Relaxed structures: Ge3N4

One point defect at a time was put into Ge3N4: N vacancy (site 2 of 2); Ge vacancy. The perfect cell has 28 atoms. Its lattice was held, and the atoms relaxed.

A neutral N vacancy (site 2 of 2) in Ge3N4 (P63/m), 28-atom cell, spin-polarized, relaxed in PBEsol (VASP):
27
Lattice="0 0 6.1645 8.0506 0 0 4.0253 6.972 0" pbc="T T T"
N 2.575 0.175 0.773
N 6.612 2.134 0.782
Ge 8.329 2.845 0.768
N 2.885 4.657 0.789
N 8.054 4.663 0.755
Ge 6.338 5.314 0.77
Ge 9.483 5.853 0.825
Ge 2.568 1.176 2.312
Ge 5.736 1.544 2.312
N 4.034 2.271 2.312
N 9.163 2.299 2.312
Ge 3.761 4.102 2.312
N 5.445 4.865 2.312
N 6.612 2.134 3.841
N 2.885 4.657 3.834
Ge 9.483 5.853 3.798
N 2.575 0.175 3.851
Ge 8.329 2.845 3.855
N 8.054 4.663 3.868
Ge 6.338 5.314 3.853
Ge 2.607 1.185 5.394
Ge 5.734 1.65 5.394
N 4.029 2.339 5.394
N 9.178 2.297 5.394
Ge 3.736 4.156 5.394
N 5.449 4.858 5.394
N 9.548 6.793 5.394
